Relaxed structures: CuGaSSe

Films of CuGaSSe with (11-20) faces were cut to different thicknesses. Each has the bulk's composition, and bare surfaces. Indices refer to the conventional cell of the ordered crystal (P3m1). The in-plane lattice was held at the bulk's, and all atoms relaxed.

The (11-20) surface of CuGaSSe (P3m1), 3.9 Å film, relaxed in PBE (VASP):
8
Lattice="6.4 0 0 0 6.8034 0 0 0 14.9639" pbc="T T F"
Se 4.046 5.568 6.087
S 0.991 3.47 6.793
Ga 6.151 5.354 7.039
Cu 3.201 3.751 7.354
Cu 3.201 0.349 7.61
Ga 6.151 1.952 7.925
S 0.991 0.068 8.171
Se 4.046 2.166 8.876

The (11-20) surface of CuGaSSe (P3m1), 5.9 Å film, relaxed in PBE (VASP):
12
Lattice="6.4 0 0 0 6.8034 0 0 0 16.9279" pbc="T T F"
Se 4.027 5.873 6.146
S 0.945 3.399 6.608
Ga 6.132 5.285 6.895
Cu 3.137 3.906 7.114
Se 4.012 2.128 8.464
Ga 0.005 2.266 8.464
Cu 3.351 6.404 8.464
S 0.915 6.701 8.464
Cu 3.137 3.906 9.814
Ga 6.132 5.285 10.033
S 0.945 3.399 10.32
Se 4.027 5.873 10.782

The (11-20) surface of CuGaSSe (P3m1), 7.9 Å film, relaxed in PBE (VASP):
16
Lattice="6.4 0 0 0 6.8034 0 0 0 18.8918" pbc="T T F"
Se 4.028 5.842 5.996
S 0.974 3.468 6.781
Ga 6.025 5.296 7.009
Cu 3.189 3.991 7.215
Cu 3.288 6.56 8.221
S 0.903 6.73 8.424
Se 3.989 2.175 8.527
Ga 6.383 2.223 8.46
Se 3.989 5.577 10.364
Ga 6.383 5.624 10.432
S 0.903 3.328 10.468
Cu 3.288 3.159 10.671
Cu 3.189 0.59 11.677
Ga 6.025 1.894 11.883
S 0.974 0.066 12.111
Se 4.028 2.44 12.896
